Relaxed structures: NbMo

The crystal structure of NbMo was changed from Cmm2 to CuPt type, Cmmm or CsCl type. The composition was held, and the atoms and the lattice relaxed within each structure's symmetry.

NbMo (Cmm2), relaxed in LDA (Quantum ESPRESSO):
{"group": "Cmm2", "cell": {"a": 3.166, "b": 4.512, "c": 13.417}, "sites": [["Mo", "2a", 0, 0, 0.6641], ["Mo", "2a", 0, 0, 0.9971], ["Mo", "2b", 0, 0.5, 0.5058], ["Nb", "2a", 0, 0, 0.3396], ["Nb", "2b", 0, 0.5, 0.1626], ["Nb", "2b", 0, 0.5, 0.8308]]}

NbMo (Cmm2), relaxed in LAK (VASP):
{"group": "Cmm2", "cell": {"a": 3.259, "b": 4.697, "c": 13.72}, "sites": [["Mo", "2a", 0, 0, 0.6637], ["Mo", "2a", 0, 0, 0.9971], ["Mo", "2b", 0, 0.5, 0.5065], ["Nb", "2a", 0, 0, 0.3401], ["Nb", "2b", 0, 0.5, 0.1615], ["Nb", "2b", 0, 0.5, 0.831]]}

NbMo (R-3m), unstable to distortion according to a learned potential, relaxed in r2SCAN (VASP):
{"group": "R-3m", "cell": {"a": 3.104, "c": 12.364}, "sites": [["Mo", "3b", 0, 0, 0.5], ["Nb", "3a", 0, 0, 0]]}

NbMo (R-3m), unstable to distortion according to a learned potential, relaxed in LDA (Quantum ESPRESSO):
{"group": "R-3m", "cell": {"a": 3.059, "c": 12.148}, "sites": [["Mo", "3b", 0, 0, 0.5], ["Nb", "3a", 0, 0, 0]]}

NbMo (R-3m), unstable to distortion according to a learned potential, relaxed in LAK (VASP):
{"group": "R-3m", "cell": {"a": 3.141, "c": 12.674}, "sites": [["Mo", "3b", 0, 0, 0.5], ["Nb", "3a", 0, 0, 0]]}

NbMo (Cmmm), relaxed in LAK (VASP):
{"group": "Cmmm", "cell": {"a": 3.275, "b": 4.697, "c": 4.542}, "sites": [["Mo", "2a", 0, 0, 0], ["Nb", "2c", 0, 0.5, 0.5]]}

NbMo (Pm-3m), relaxed in LAK (VASP):
{"group": "Pm-3m", "cell": {"a": 3.267}, "sites": [["Mo", "1b", 0.5, 0.5, 0.5], ["Nb", "1a", 0, 0, 0]]}
